Crystal record: SrGd2Mn3O9 (P-3m1)

This crystal was modelled from SrGd2Fe3O9 (P-3m1) by replacing Fe by Mn.

The geometry is from PBEsol (VASP, 520 eV cutoff) under symmetry constraints. Single-point runs followed with r2SCAN (VASP). Values from the machine-learned potential PET-OMat-S follow a separate relaxation.

Computing times, on virtual CPUs of a shared Intel Xeon server
Method | k-points | One run
PBEsol (VASP) | 7×7×5 | 11 min on 16 CPUs
r2SCAN (VASP) | 7×7×5 | 31 min on 6 CPUs
HSE06 (VASP) | 4×4×3 | 2 h on 16 CPUs
PET-OMat-S | n/a | under 1 s on 1 CPU
One run is the wall time to compute the 15-atom cell from scratch, at fixed geometry with those k-points, plus any analysis of its bands, orbitals and charges, which differs between methods.

A machine-learned potential finds that this structure, once disturbed, distorts and gains at least 68 meV per atom. The formation energy's elemental references include antiferromagnetic fcc Mn. PBEsol: Without U the 4f levels lie too near the Fermi level. r2SCAN: Without U the 4f levels lie too near the Fermi level. The density of states is a broadened average over interpolated bands, and can be 20% or more from the value at the Fermi level itself. The spins were started parallel, and another order may lie lower.

The crystal is trigonal (P-3m1). Its primitive cell in POSCAR format:
SrGd2Mn3O9
1.0
5.362 0 0
-2.681 4.6436 0
0 0 6.5428
O Mn Sr Gd
9 3 1 2
Direct
0.8287 0.1713 0.1563
0.5 0.5 0.5
0.1713 0.8287 0.8437
0 0.5 0.5
0.6573 0.8287 0.8437
0.3427 0.1713 0.1563
0.8287 0.6573 0.1563
0.5 0 0.5
0.1713 0.3427 0.8437
0.6667 0.3333 0.3365
0.3333 0.6667 0.6635
0 0 0
0 0 0.5
0.6667 0.3333 0.8429
0.3333 0.6667 0.1571

At 0 K, PET-OMat-S finds it unstable, with imaginary vibration at the zone centre (down to 221i cm⁻¹).

Property | PBEsol | PET-OMat-S | r2SCAN
Formation energy (eV/atom) | −2.554 | n/a | n/a
Spin moment per atom (μB) | 1.60 | n/a | 1.67
Volume per atom (Å³) | 10.86 | 11.65 | n/a
Density of states within 0.4 eV of E_F (states/eV per atom) | 0.58 | n/a | 0.08

It has no band gap in PBEsol, and the states at the Fermi level are mainly Mn d and Gd f.